Relaxed structures: HfSnPtS6

One point defect at a time was put into HfSnPtS6: S vacancy (site 1 of 6); Hf-on-Sn antisite; Pt-on-Sn antisite. The perfect cell has 36 atoms. Its lattice was held, and the atoms relaxed.

A neutral S vacancy (site 1 of 6) in HfSnPtS6 (P3m1), 36-atom cell, relaxed in r2SCAN+D3(BJ):
{"group": "P3m1", "cell": {"a": 7.212, "c": 17.037}, "sites": [["Hf", "1c", "2/3", "1/3", 0.3436], ["Hf", "3d", 0.1666, 0.3332, 0.3428], ["Pt", "1c", "2/3", "1/3", 0.6657], ["Pt", "3d", 0.1671, 0.3342, 0.6644], ["S", "1a", 0, 0, 0.0781], ["S", "1a", 0, 0, 0.4275], ["S", "1b", "1/3", "2/3", 0.2578], ["S", "1b", "1/3", "2/3", 0.5968], ["S", "1b", "1/3", "2/3", 0.9043], ["S", "3d", 0.0009, 0.5004, 0.4283], ["S", "3d", 0.328, 0.164, 0.5976], ["S", "3d", 0.3306, 0.1653, 0.9034], ["S", "3d", 0.3343, 0.1672, 0.2583], ["S", "3d", 0.5003, 0.0007, 0.7363], ["S", "3d", 0.5009, 0.0017, 0.0773], ["Sn", "1c", "2/3", "1/3", 0.989], ["Sn", "3d", 0.1666, 0.3332, 0.991]]}

A neutral S vacancy (site 1 of 6) in HfSnPtS6 (P3m1), 36-atom cell, relaxed in rVV10:
{"group": "P3m1", "cell": {"a": 7.339, "c": 16.848}, "sites": [["Hf", "1c", "2/3", "1/3", 0.3435], ["Hf", "3d", 0.1666, 0.3332, 0.3427], ["Pt", "1c", "2/3", "1/3", 0.6671], ["Pt", "3d", 0.167, 0.3339, 0.6656], ["S", "1a", 0, 0, 0.0805], ["S", "1a", 0, 0, 0.4288], ["S", "1b", "1/3", "2/3", 0.2562], ["S", "1b", "1/3", "2/3", 0.5953], ["S", "1b", "1/3", "2/3", 0.9008], ["S", "3d", 0.0011, 0.5006, 0.4298], ["S", "3d", 0.3279, 0.164, 0.5969], ["S", "3d", 0.3287, 0.1644, 0.8994], ["S", "3d", 0.3345, 0.1673, 0.2569], ["S", "3d", 0.5002, 0.0003, 0.7397], ["S", "3d", 0.5013, 0.0026, 0.0793], ["Sn", "1c", "2/3", "1/3", 0.9871], ["Sn", "3d", 0.1666, 0.3331, 0.9904]]}

A neutral Hf-on-Sn antisite in HfSnPtS6 (P3m1), 36-atom cell, relaxed in r2SCAN+D3(BJ):
{"group": "P3m1", "cell": {"a": 7.212, "c": 17.037}, "sites": [["Hf", "1a", 0, 0, 0.3413], ["Hf", "1a", 0, 0, 0.9926], ["Hf", "3d", 0.5001, 0.0001, 0.3415], ["Pt", "1a", 0, 0, 0.6658], ["Pt", "3d", 0.0001, 0.5, 0.6656], ["S", "1b", "1/3", "2/3", 0.079], ["S", "1b", "1/3", "2/3", 0.4264], ["S", "1b", "1/3", "2/3", 0.7356], ["S", "1c", "2/3", "1/3", 0.2569], ["S", "1c", "2/3", "1/3", 0.5954], ["S", "1c", "2/3", "1/3", 0.9068], ["S", "3d", 0.1661, 0.3322, 0.9058], ["S", "3d", 0.1666, 0.3331, 0.5955], ["S", "3d", 0.1667, 0.3335, 0.2565], ["S", "3d", 0.3319, 0.1659, 0.08], ["S", "3d", 0.333, 0.1665, 0.4263], ["S", "3d", 0.3336, 0.1668, 0.7358], ["Sn", "3d", 0.5001, 0.0002, 0.993]]}

A neutral Hf-on-Sn antisite in HfSnPtS6 (P3m1), 36-atom cell, relaxed in rVV10:
{"group": "P3m1", "cell": {"a": 7.339, "c": 16.848}, "sites": [["Hf", "1a", 0, 0, 0.3413], ["Hf", "1a", 0, 0, 0.9933], ["Hf", "3d", 0.5001, 0.0002, 0.3415], ["Pt", "1a", 0, 0, 0.6667], ["Pt", "3d", 0.0002, 0.5001, 0.6664], ["S", "1b", "1/3", "2/3", 0.081], ["S", "1b", "1/3", "2/3", 0.4279], ["S", "1b", "1/3", "2/3", 0.7385], ["S", "1c", "2/3", "1/3", 0.2556], ["S", "1c", "2/3", "1/3", 0.5939], ["S", "1c", "2/3", "1/3", 0.9027], ["S", "3d", 0.1643, 0.3287, 0.9025], ["S", "3d", 0.1665, 0.3331, 0.5942], ["S", "3d", 0.1668, 0.3335, 0.2551], ["S", "3d", 0.3303, 0.1651, 0.0818], ["S", "3d", 0.3329, 0.1665, 0.4278], ["S", "3d", 0.3337, 0.1669, 0.7387], ["Sn", "3d", 0.0002, 0.5001, 0.9917]]}

A neutral Pt-on-Sn antisite in HfSnPtS6 (P3m1), 36-atom cell, relaxed in r2SCAN+D3(BJ):
{"group": "P3m1", "cell": {"a": 7.212, "c": 17.037}, "sites": [["Hf", "1a", 0, 0, 0.3403], ["Hf", "3d", 0.0002, 0.5001, 0.3397], ["Pt", "1a", 0, 0, 0.6676], ["Pt", "1a", 0, 0, 0.992], ["Pt", "3d", 0.5, 0.0001, 0.6681], ["S", "1b", "1/3", "2/3", 0.0796], ["S", "1b", "1/3", "2/3", 0.4246], ["S", "1b", "1/3", "2/3", 0.7387], ["S", "1c", "2/3", "1/3", 0.254], ["S", "1c", "2/3", "1/3", 0.5979], ["S", "1c", "2/3", "1/3", 0.9049], ["S", "3d", 0.1569, 0.3138, 0.9108], ["S", "3d", 0.1664, 0.3328, 0.2552], ["S", "3d", 0.1669, 0.3337, 0.5976], ["S", "3d", 0.3134, 0.1567, 0.0736], ["S", "3d", 0.3328, 0.1664, 0.738], ["S", "3d", 0.3342, 0.1671, 0.4249], ["Sn", "3d", 0.0001, 0.5, 0.9923]]}

A neutral Pt-on-Sn antisite in HfSnPtS6 (P3m1), 36-atom cell, relaxed in rVV10:
{"group": "P3m1", "cell": {"a": 7.339, "c": 16.848}, "sites": [["Hf", "1b", "1/3", "2/3", 0.3405], ["Hf", "3d", 0.3336, 0.1668, 0.3396], ["Pt", "1b", "1/3", "2/3", 0.6684], ["Pt", "1b", "1/3", "2/3", 0.9909], ["Pt", "3d", 0.3333, 0.1666, 0.6691], ["S", "1a", 0, 0, 0.2522], ["S", "1a", 0, 0, 0.5967], ["S", "1a", 0, 0, 0.9011], ["S", "1c", "2/3", "1/3", 0.0817], ["S", "1c", "2/3", "1/3", 0.426], ["S", "1c", "2/3", "1/3", 0.7419], ["S", "3d", 0.0007, 0.5004, 0.2538], ["S", "3d", 0.0198, 0.5099, 0.9073], ["S", "3d", 0.1661, 0.3322, 0.4264], ["S", "3d", 0.167, 0.334, 0.741], ["S", "3d", 0.177, 0.3541, 0.0753], ["S", "3d", 0.5002, 0.0005, 0.5962], ["Sn", "3d", 0.3334, 0.1667, 0.9915]]}
